Relaxed structures: Pb3CdSn2S6

In Pb3CdSn2S6, one Pb atom in 9 (site 1 of 2) was replaced by Sb or Bi. All runs used one cell of 36 atoms, in which the atoms and the lattice relaxed.

Pb3CdSn2S6 (P-1), relaxed in PBEsol:
{"group": "P-1", "cell": {"a": 4.1, "b": 8.195, "c": 9.132, "alpha": 76.74, "beta": 77.06, "gamma": 89.99}, "sites": [["Cd", "1c", 0, 0.5, 0], ["Pb", "1a", 0, 0, 0], ["Pb", "2i", 0.3355, 0.1688, 0.3288], ["S", "2i", 0.1514, 0.5738, 0.6975], ["S", "2i", 0.1674, 0.0928, 0.6656], ["S", "2i", 0.4931, 0.7341, 0.0132], ["Sn", "2i", 0.3378, 0.6609, 0.325]]}

Pb3CdSn2S6 (P-1), relaxed in r2SCAN:
{"group": "P-1", "cell": {"a": 4.151, "b": 8.418, "c": 9.287, "alpha": 77.39, "beta": 77.11, "gamma": 89.99}, "sites": [["Cd", "1c", 0, 0.5, 0], ["Pb", "1a", 0, 0, 0], ["Pb", "2i", 0.3326, 0.1614, 0.3359], ["S", "2i", 0.1439, 0.5571, 0.7101], ["S", "2i", 0.1642, 0.0715, 0.6678], ["S", "2i", 0.494, 0.7392, 0.0116], ["Sn", "2i", 0.3439, 0.6538, 0.3096]]}

Sb substituting for Pb (site 1 of 2) in Pb3CdSn2S6 (P-1), 1 in 9, relaxed in PBEsol:
36
Lattice="-1.9778 4.1155 7.9675 -6.9339 2.0719 -7.8626 -8.8863 -6.1513 0.107" pbc="T T T"
Pb -10.189 0.003 -6.506
Sn -13.599 -2.023 -5.086
S -10.367 -2.081 -4.381
Cd -7.856 1.971 -4.085
S -5.434 2.08 -3.27
S -14.293 0.043 -3.182
Sn -11.146 -4.112 -2.602
Sn -11.102 0.001 -2.587
S -8.467 -0.007 -2.009
S -8.571 4.331 -1.816
Pb -5.651 0.019 -1.273
Pb -14.538 -2.025 -1.172
S -2.723 -0.014 -0.658
S -11.704 -2.025 -0.602
S -11.711 2.082 -0.59
Pb -8.892 2.038 0.044
Pb -8.898 -2.039 0.085
S -6.116 -2.031 0.879
S -15.162 0.037 0.911
S -6.115 2.089 0.872
Pb -12.178 0.013 1.447
Pb -3.249 2.061 1.365
S -9.273 4.14 2.108
S -9.275 -4.097 2.21
S -9.32 0.027 2.216
Sn -6.641 4.138 2.736
Sn -6.655 0.003 2.78
S -12.392 -2.031 3.541
S -3.454 0.039 3.48
Cd -9.816 2.182 3.911
Cd -9.844 -2.057 3.976
S -7.38 2.084 4.695
Sn -4.239 2.067 5.274
S -10.529 -0.165 6.136
Pb -7.617 0.025 6.684
Sb -10.879 -2.033 7.939

Sb substituting for Pb (site 1 of 2) in Pb3CdSn2S6 (P-1), 1 in 9, relaxed in r2SCAN (doubtful: the cells may differ in a second way, such as a distortion that only some of them made, so their differences needn't come from the stated change):
36
Lattice="-1.9292 4.2387 8.1862 -7.128 2.2334 -8.2203 -8.9355 -6.297 0.0238" pbc="T T T"
Pb -10.46 0.044 -6.829
Sn -13.883 -2.121 -5.42
S -10.377 -2.301 -4.37
Cd -8.074 1.888 -4.222
S -5.734 2.548 -3.551
Sn -11.2 -4.362 -2.892
Sn -11.166 -0.196 -2.85
S -8.639 0.26 -2.15
S -8.824 4.582 -1.94
S -8.793 -4.487 -1.822
Pb -5.721 0.015 -1.464
Pb -14.72 -1.892 -1.431
S -11.821 -1.771 -0.837
S -11.994 2.287 -0.563
S -2.75 -0.125 -0.438
Pb -9.056 2.2 -0.112
Pb -8.919 -2.085 -0.037
S -6.14 -1.708 0.71
S -6.177 2.491 0.667
S -15.207 0.062 1.057
Pb -12.303 0.129 1.259
Pb -3.217 2.113 1.314
S -9.245 -3.982 2.018
S -9.264 0.096 2.064
S -9.403 4.247 2.185
Sn -6.732 4.255 2.596
Sn -6.701 -0.014 2.761
S -3.311 0.347 3.464
S -12.316 -2.041 3.595
Cd -9.789 -2.042 3.807
Cd -9.785 2.15 3.769
S -7.426 -1.826 4.685
S -7.618 2.072 5.019
Sn -4.131 2.158 5.203
Pb -7.664 -0.009 6.802
Sb -2.06 4.17 8.001

Bi substituting for Pb (site 1 of 2) in Pb3CdSn2S6 (P-1), 1 in 9, relaxed in PBEsol:
{"group": "P-1", "cell": {"a": 9.166, "b": 10.694, "c": 10.813, "alpha": 65.34, "beta": 86.0, "gamma": 65.83}, "sites": [["Bi", "1a", 0, 0, 0], ["Cd", "1g", 0, 0.5, 0.5], ["Cd", "2i", 0.3273, 0.169, 0.831], ["Pb", "2i", 0.1084, 0.0596, 0.6117], ["Pb", "2i", 0.2263, 0.6071, 0.7203], ["Pb", "2i", 0.3357, 0.6657, 0.3341], ["Pb", "2i", 0.443, 0.7249, 0.9469], ["S", "2i", 0.0005, 0.7466, 0.2377], ["S", "2i", 0.0956, 0.329, 0.3753], ["S", "2i", 0.1006, 0.8063, 0.8667], ["S", "2i", 0.2315, 0.8659, 0.4694], ["S", "2i", 0.237, 0.3401, 0.9572], ["S", "2i", 0.3228, 0.932, 0.0838], ["S", "2i", 0.3278, 0.4059, 0.5818], ["S", "2i", 0.4326, 0.9928, 0.7103], ["S", "2i", 0.4348, 0.4664, 0.1974], ["Sn", "2i", 0.1028, 0.5555, 0.1149], ["Sn", "2i", 0.2315, 0.1102, 0.2174], ["Sn", "2i", 0.4353, 0.2233, 0.4502]]}
